Computed properties of Ti5In6 (Immm)

The starting structure is a calculated one from the Alexandria database (agm005537758).

Our DFT code relaxed the cell in r2SCAN, with our DFT code's soft PAW datasets, plane waves to 500 eV, Gaussian smearing of 0.1 eV. That geometry also served for the hybrid HSE06 (our DFT code). A copy was also relaxed with PBEsol (our DFT code) and the machine-learned potential PET-OMat-S.

Computing times, on virtual CPUs of a shared AMD EPYC server
Method | k-points | One run
r2SCAN (our DFT code) | 7×7×7 | 90 s on 1 CPU
r2SCAN (VASP) | 7×7×7 | not given
PBEsol (our DFT code) | 7×7×7 | 92 s on 1 CPU
OFR2 (VASP) | 7×7×7 | not given
r2SCAN+D3(BJ) (our DFT code) | 7×7×7 | 82 s on 2 CPUs
HSE06 (our DFT code) | 7×7×7 | 55 s on 12 CPUs
PET-OMat-S | n/a | under 1 s on 1 CPU
One run is the wall time to compute the 11-atom cell from scratch, at fixed geometry with those k-points, plus any analysis of its bands, orbitals and charges, which differs between methods.

HSE06 tends to make a metal's bands too wide and its moments too large, so a GGA is often nearer to measurement. The density of states is a broadened average over interpolated bands, and can be 20% or more from the value at the Fermi level itself.

{"space_group": "Immm (No. 71)", "abc_angstrom": [4.55, 7.218, 13.309], "angles": [90, 90, 90], "sites": [["Ti", "2a", 0, 0, 0], ["Ti", "4i", 0, 0, 0.2976], ["Ti", "4j", 0.5, 0, 0.1505], ["In", "4h", 0, 0.2035, 0.5], ["In", "8l", 0, 0.2804, 0.1527]]}

Formation energy (eV/atom): r2SCAN gives −0.176, PBEsol gives −0.140, PET-OMat-S gives −0.091
Volume per atom (Å³): r2SCAN gives 19.87, PBEsol gives 19.35, PET-OMat-S gives 20.26
Bulk modulus (GPa): PBEsol gives 97, PET-OMat-S gives 83
Density of states within 0.4 eV of E_F (states/eV per atom): r2SCAN gives 0.75, HSE06 gives 0.49, PBEsol gives 0.87
Shear modulus (GPa): PBEsol gives 40, PET-OMat-S gives 33
Debye temperature from elasticity (K): PBEsol gives 293, PET-OMat-S gives 267
Highest phonon at Γ (cm⁻¹): PBEsol gives 254, PET-OMat-S gives 231

It has no band gap in r2SCAN, and the states at the Fermi level are mainly Ti d. It has none in HSE06 either.

At 0 K, PBEsol finds no imaginary vibration at the zone centre.